Relaxed structures: ZrTe5

In a sheet of ZrTe5, a fraction x of the Zr atoms was replaced by Sn. Every composition used one cell of 12 atoms with 2 of these sites, and the atoms and the in-plane lattice relaxed.

A sheet of ZrSnTe10, relaxed in PBE (VASP):
12
Lattice="3.9807 0 0 0 13.5082 0 0 0 18.1743" pbc="T T F"
Te 0 8.775 5.466
Te 0 11.488 5.466
Sn 1.99 10.131 7.61
Te 1.99 3.377 8.131
Te 0 0.895 8.737
Te 0 5.86 8.737
Te 1.99 7.712 10.02
Te 1.99 12.55 10.02
Zr 0 3.377 10.412
Te 0 10.131 10.392
Te 1.99 1.945 12.028
Te 1.99 4.809 12.028

A sheet of SnTe5, unstable to distortion according to a learned potential, relaxed in PBE (VASP):
12
Lattice="4.2085 0 0 0 12.3265 0 0 0 17.9868" pbc="T T F"
Te 0 7.861 4.069
Te 0 10.628 4.069
Sn 2.104 9.245 5.854
Te 0 0.983 8.535
Te 0 5.18 8.535
Te 0 9.245 8.717
Te 2.104 3.082 9.27
Te 2.104 7.147 9.452
Te 2.104 11.343 9.452
Sn 0 3.082 12.133
Te 2.104 1.698 13.918
Te 2.104 4.465 13.918
